Relaxed structures: Ti6SeS5

One point defect at a time was put into Ti6SeS5: S vacancy (site 1 of 3); N interstitial. The perfect cell has 36 atoms. Its lattice was held, and the atoms relaxed.

A neutral S vacancy (site 1 of 3) in Ti6SeS5 (P-6m2), 36-atom cell, relaxed in PBEsol (Quantum ESPRESSO):
{"group": "P31m", "cell": {"a": 5.595, "c": 19.409}, "sites": [["S", "1a", 0, 0, 0.1634], ["S", "2b", "1/3", "2/3", 0.1638], ["S", "2b", "1/3", "2/3", 0.8358], ["S", "3c", 0, 0.3312, 0.9983], ["S", "3c", 0, 0.3313, 0.6732], ["S", "3c", 0, 0.3334, 0.3286], ["Se", "1a", 0, 0, 0.5008], ["Se", "2b", "1/3", "2/3", 0.5004], ["Ti", "3c", 0, 0.6573, 0.9187], ["Ti", "3c", 0, 0.6575, 0.7532], ["Ti", "3c", 0, 0.6664, 0.2461], ["Ti", "3c", 0, 0.6668, 0.4097], ["Ti", "3c", 0, 0.6668, 0.5909], ["Ti", "3c", 0, 0.6672, 0.0815]]}

A neutral N interstitial in Ti6SeS5 (P-6m2), 36-atom cell, relaxed in PBEsol (Quantum ESPRESSO):
{"group": "P31m", "cell": {"a": 5.595, "c": 19.409}, "sites": [["N", "1a", 0, 0, 0.6099], ["S", "1a", 0, 0, 0.3236], ["S", "1a", 0, 0, 0.6959], ["S", "1a", 0, 0, 0.9996], ["S", "2b", "1/3", "2/3", 0.3237], ["S", "2b", "1/3", "2/3", 0.6692], ["S", "2b", "1/3", "2/3", 0.9996], ["S", "3c", 0, 0.6669, 0.1616], ["S", "3c", 0, 0.6695, 0.8383], ["Se", "3c", 0, 0.6658, 0.4924], ["Ti", "3c", 0, 0.3336, 0.9183], ["Ti", "3c", 0, 0.3338, 0.2427], ["Ti", "3c", 0, 0.3342, 0.0805], ["Ti", "3c", 0, 0.3344, 0.4041], ["Ti", "3c", 0, 0.3475, 0.7556], ["Ti", "3c", 0, 0.3476, 0.5836]]}
